Relaxed structures: Cs2MnCl5Br

In Cs2MnCl5Br, every Cs atom was replaced by K, Rb or Tl. Each began in the structure of Cs2MnCl5Br, and the atoms and the lattice relaxed within its symmetry.

Cs2MnCl5Br (I4mm), spin-polarized, relaxed in PBEsol:
{"group": "I4mm", "cell": {"a": 7.274, "c": 10.027}, "sites": [["Br", "2a", 0, 0, 0.5086], ["Cl", "2a", 0, 0, 0.9774], ["Cl", "8c", 0.2198, 0.2198, 0.7498], ["Cs", "4b", 0, 0.5, 0.4998], ["Mn", "2a", 0, 0, 0.7516]]}

Cs2MnCl5Br (I4mm), spin-polarized, relaxed in r2SCAN:
{"group": "I4mm", "cell": {"a": 7.393, "c": 10.188}, "sites": [["Br", "2a", 0, 0, 0.5095], ["Cl", "2a", 0, 0, 0.9765], ["Cl", "8c", 0.2187, 0.2187, 0.7499], ["Cs", "4b", 0, 0.5, 0.4997], ["Mn", "2a", 0, 0, 0.7516]]}

Cs2MnCl5Br (I4mm), spin-polarized, relaxed in r2SCAN+rVV10:
{"group": "I4mm", "cell": {"a": 7.262, "c": 9.967}, "sites": [["Br", "2a", 0, 0, 0.5048], ["Cl", "2a", 0, 0, 0.9813], ["Cl", "8c", 0.2224, 0.2224, 0.7498], ["Cs", "4b", 0, 0.5, 0.4999], ["Mn", "2a", 0, 0, 0.7515]]}

Cs2MnCl5Br (I4mm), spin-polarized, relaxed in r2SCAN0:
{"group": "I4mm", "cell": {"a": 7.386, "c": 10.189}, "sites": [["Br", "2a", 0, 0, 0.51], ["Cl", "2a", 0, 0, 0.9769], ["Cl", "8c", 0.2186, 0.2186, 0.7496], ["Cs", "4b", 0, 0.5, 0.4996], ["Mn", "2a", 0, 0, 0.7519]]}

K2MnCl5Br (I4mm), spin-polarized, relaxed in PBEsol:
{"group": "I4mm", "cell": {"a": 6.856, "c": 9.715}, "sites": [["Br", "2a", 0, 0, 0.5024], ["Cl", "2a", 0, 0, 0.985], ["Cl", "8c", 0.2325, 0.2325, 0.7495], ["K", "4b", 0, 0.5, 0.4996], ["Mn", "2a", 0, 0, 0.752]]}

K2MnCl5Br (I4mm), spin-polarized, relaxed in r2SCAN:
{"group": "I4mm", "cell": {"a": 6.926, "c": 9.842}, "sites": [["Br", "2a", 0, 0, 0.5033], ["Cl", "2a", 0, 0, 0.9844], ["Cl", "8c", 0.2324, 0.2324, 0.7495], ["K", "4b", 0, 0.5, 0.4995], ["Mn", "2a", 0, 0, 0.7519]]}

K2MnCl5Br (I4mm), spin-polarized, relaxed in r2SCAN+rVV10:
{"group": "I4mm", "cell": {"a": 6.825, "c": 9.709}, "sites": [["Br", "2a", 0, 0, 0.501], ["Cl", "2a", 0, 0, 0.9873], ["Cl", "8c", 0.2354, 0.2354, 0.7493], ["K", "4b", 0, 0.5, 0.4995], ["Mn", "2a", 0, 0, 0.7519]]}

K2MnCl5Br (I4mm), spin-polarized, relaxed in r2SCAN0:
{"group": "I4mm", "cell": {"a": 6.925, "c": 9.844}, "sites": [["Br", "2a", 0, 0, 0.5039], ["Cl", "2a", 0, 0, 0.9845], ["Cl", "8c", 0.232, 0.232, 0.7492], ["K", "4b", 0, 0.5, 0.4996], ["Mn", "2a", 0, 0, 0.7521]]}

Rb2MnCl5Br (I4mm), spin-polarized, relaxed in r2SCAN0:
{"group": "I4mm", "cell": {"a": 7.097, "c": 9.94}, "sites": [["Br", "2a", 0, 0, 0.5052], ["Cl", "2a", 0, 0, 0.9824], ["Cl", "8c", 0.227, 0.227, 0.7494], ["Mn", "2a", 0, 0, 0.7519], ["Rb", "4b", 0, 0.5, 0.4998]]}

Tl2MnCl5Br (I4mm), spin-polarized, relaxed in HSE06:
{"group": "I4mm", "cell": {"a": 7.081, "c": 10.075}, "sites": [["Br", "2a", 0, 0, 0.5088], ["Cl", "2a", 0, 0, 0.9792], ["Cl", "8c", 0.227, 0.227, 0.7499], ["Mn", "2a", 0, 0, 0.7524], ["Tl", "4b", 0, 0.5, 0.4984]]}

Tl2MnCl5Br (I4mm), spin-polarized, relaxed in r2SCAN:
{"group": "I4mm", "cell": {"a": 6.952, "c": 9.89}, "sites": [["Br", "2a", 0, 0, 0.5045], ["Cl", "2a", 0, 0, 0.9833], ["Cl", "8c", 0.2314, 0.2314, 0.7498], ["Mn", "2a", 0, 0, 0.7522], ["Tl", "4b", 0, 0.5, 0.4986]]}

Tl2MnCl5Br (I4mm), spin-polarized, relaxed in r2SCAN+rVV10:
{"group": "I4mm", "cell": {"a": 6.846, "c": 9.743}, "sites": [["Br", "2a", 0, 0, 0.5017], ["Cl", "2a", 0, 0, 0.9862], ["Cl", "8c", 0.2345, 0.2345, 0.7495], ["Mn", "2a", 0, 0, 0.752], ["Tl", "4b", 0, 0.5, 0.4993]]}

Tl2MnCl5Br (I4mm), spin-polarized, relaxed in r2SCAN0:
{"group": "I4mm", "cell": {"a": 6.977, "c": 9.905}, "sites": [["Br", "2a", 0, 0, 0.5051], ["Cl", "2a", 0, 0, 0.9831], ["Cl", "8c", 0.2303, 0.2303, 0.7495], ["Mn", "2a", 0, 0, 0.7523], ["Tl", "4b", 0, 0.5, 0.499]]}

Tl2MnCl5Br (I4mm), held on the lattice of Cs2MnCl5Br, spin-polarized, relaxed in HSE06:
{"group": "I4mm", "cell": {"a": 7.502, "c": 10.395}, "sites": [["Br", "2a", 0, 0, 0.5259], ["Cl", "2a", 0, 0, 0.9825], ["Cl", "8c", 0.2154, 0.2154, 0.7616], ["Mn", "2a", 0, 0, 0.7633], ["Tl", "4b", 0, 0.5, 0.4591]]}

Tl2MnCl5Br (I4mm), held on the lattice of Cs2MnCl5Br, spin-polarized, relaxed in PBEsol:
{"group": "I4mm", "cell": {"a": 7.274, "c": 10.027}, "sites": [["Br", "2a", 0, 0, 0.52], ["Cl", "2a", 0, 0, 0.9874], ["Cl", "8c", 0.2202, 0.2202, 0.7616], ["Mn", "2a", 0, 0, 0.7632], ["Tl", "4b", 0, 0.5, 0.4598]]}

Tl2MnCl5Br (I4mm), held on the lattice of Cs2MnCl5Br, spin-polarized, relaxed in r2SCAN:
{"group": "I4mm", "cell": {"a": 7.393, "c": 10.19}, "sites": [["Br", "2a", 0, 0, 0.5179], ["Cl", "2a", 0, 0, 0.9843], ["Cl", "8c", 0.219, 0.219, 0.759], ["Mn", "2a", 0, 0, 0.7605], ["Tl", "4b", 0, 0.5, 0.4689]]}

Tl2MnCl5Br (I4mm), held on the lattice of Cs2MnCl5Br, spin-polarized, relaxed in r2SCAN+rVV10:
{"group": "I4mm", "cell": {"a": 7.262, "c": 9.969}, "sites": [["Br", "2a", 0, 0, 0.5078], ["Cl", "2a", 0, 0, 0.9844], ["Cl", "8c", 0.2227, 0.2227, 0.7531], ["Mn", "2a", 0, 0, 0.7551], ["Tl", "4b", 0, 0.5, 0.4884]]}

Tl2MnCl5Br (I4mm), held on the lattice of Cs2MnCl5Br, spin-polarized, relaxed in r2SCAN0:
{"group": "I4mm", "cell": {"a": 7.385, "c": 10.189}, "sites": [["Br", "2a", 0, 0, 0.5166], ["Cl", "2a", 0, 0, 0.9833], ["Cl", "8c", 0.2189, 0.2189, 0.7571], ["Mn", "2a", 0, 0, 0.759], ["Tl", "4b", 0, 0.5, 0.4747]]}
